Monoclinic Pb2Cd2HgSe5 from first principles

Pb2Cd2HgSe5 was built from Pb2Cd2ZnSe5 (Cm; itself made from CdSe by substitution) by replacing Zn by Hg.

The geometry is from HSE06 (VASP, 450 eV cutoff) under symmetry constraints. Values from r2SCAN (VASP) and the machine-learned potential MACE-MPA-0 follow a separate relaxation.

Computing times, on virtual CPUs of a shared Intel Xeon server
Method | k-points | One run
HSE06 (VASP) | 3×3×3 | 5.8 min on 16 CPUs
r2SCAN (VASP) | 6×6×6 | 4.3 min on 12 CPUs
OFR2 (VASP) | 6×6×6 | 3.2 min on 8 CPUs
MACE-MPA-0 | n/a | under 1 s on 1 CPU
One run is the wall time to compute the 10-atom cell from scratch, at fixed geometry with those k-points, plus any analysis of its bands, orbitals and charges, which differs between methods. Semilocal runs correct the energies, forces and stresses of HSE06 (VASP) for a coarse k-mesh, and a single run's time leaves them out.

A machine-learned potential finds that this structure, once disturbed, distorts and gains at least 22 meV per atom. Spin-orbit coupling is left out of the properties listed below, though the crystal holds Hg and Pb. The HSE06 k-mesh is coarse, which can put its gap about 0.1 eV off.

data_Pb2Cd2HgSe5
_symmetry_space_group_name_H-M 'Cm'
_symmetry_Int_Tables_number 8
_cell_length_a 14.295
_cell_length_b 4.397
_cell_length_c 12.115
_cell_angle_alpha 90
_cell_angle_beta 120.93
_cell_angle_gamma 90
loop_
_atom_site_label
_atom_site_fract_x
_atom_site_fract_y
_atom_site_fract_z
Hg1 0.4061 0 0.6059
Se1 0.7954 0 0.917
Se2 0.0039 0 0.731
Se3 0.1976 0 0.5472
Se4 0.3936 0 0.3705
Se5 0.5882 0 0.188
Cd1 0.2063 0 0.7732
Cd2 0.5982 0 0.417
Pb1 0.0153 0 0.0014
Pb2 0.7954 0 0.1989

Property | HSE06 | r2SCAN | MACE-MPA-0
Band gap (eV) | 1.57 | 1.22 | n/a
Formation energy (eV/atom) | −0.510 | −0.516 | −0.442
Volume per atom (Å³) | 32.66 | 32.37 | 34.05
Harmonic-mean electron mass (m_e) | n/a | 0.295 | n/a
Harmonic-mean hole mass (m_e) | n/a | 0.41 | n/a

In HSE06 the gap is indirect.

At 0 K, MACE-MPA-0 finds almost no stiffness against one strain.